Relaxed structures: TiNbCo6

In TiNbCo6, a fraction x of the Nb atoms was replaced by Ta. Every composition used one cell of 16 atoms with 2 of these sites, and the atoms and the lattice relaxed.

Ti2TaNbCo12 (I4/mmm), spin-polarized, relaxed in PBE (VASP):
{"group": "I4/mmm", "cell": {"a": 5.127, "c": 14.45}, "sites": [["Co", "4c", 0, 0.5, 0], ["Co", "4d", 0, 0.5, 0.25], ["Co", "16m", 0.2499, 0.2499, 0.3728], ["Nb", "2b", 0, 0, 0.5], ["Ta", "2a", 0, 0, 0], ["Ti", "4e", 0, 0, 0.2501]]}
